Crystal record: Li6ZrSn (Amm2)

Li6ZrSn was modelled from Mg6ZrSn (Amm2) by replacing Mg by Li.

The geometry is from r2SCAN (our DFT code, 500 eV cutoff) under symmetry constraints. Values from PBEsol (our DFT code), the machine-learned potential PET-OMat-S and GAM (VASP) follow a separate relaxation.

Computing times, on virtual CPUs of a shared Intel Xeon server
Method | k-points | One run
r2SCAN (our DFT code) | 7×7×7 | 2.2 min on 1 CPU
PBEsol (our DFT code) | 7×7×7 | 66 s on 1 CPU
GAM (VASP) | 7×7×7 | not given
r2SCAN+rVV10 (our DFT code) | 7×7×7 | 58 s on 1 CPU
HSE06 (VASP) | 4×4×4 | not given
HISS (our DFT code) | 4×4×4 | 2.4 min on 1 CPU
PET-OMat-S | n/a | under 1 s on 1 CPU
One run is the wall time to compute the 8-atom cell from scratch, at fixed geometry with those k-points, plus any analysis of its bands, orbitals and charges, which differs between methods.

A machine-learned potential finds that this structure, once disturbed, distorts and gains at least 15 meV per atom. GAM is a nonseparable gradient functional of the Minnesota family, made for molecules, including those with transition metals.

{"space_group": "Amm2 (No. 38)", "abc_angstrom": [4.807, 5.841, 11.276], "angles": [90, 90, 90], "sites": [["Li", "2a", 0, 0, 0.0238], ["Li", "2a", 0, 0, 0.4958], ["Li", "4d", 0, 0.2442, 0.2504], ["Li", "4e", 0.5, 0.2526, 0.4039], ["Zr", "2b", 0.5, 0, 0.6516], ["Sn", "2b", 0.5, 0, 0.1702]]}

Formation energy (eV/atom): r2SCAN gives −0.050, PBEsol gives −0.045, PET-OMat-S gives −0.045, GAM gives 0.126
Volume per atom (Å³): r2SCAN gives 19.79, PBEsol gives 19.11, PET-OMat-S gives 19.44, GAM gives 19.70
Bulk modulus (GPa): PBEsol gives 29
Shear modulus (GPa): PBEsol gives 12
Debye temperature from elasticity (K): PBEsol gives 259
Highest TO phonon at Γ (cm⁻¹): PBEsol gives 369, PET-OMat-S gives 364

It has no band gap in r2SCAN.

At 0 K, PBEsol finds no imaginary vibration at the zone centre, though PET-OMat-S finds it unstable against strain.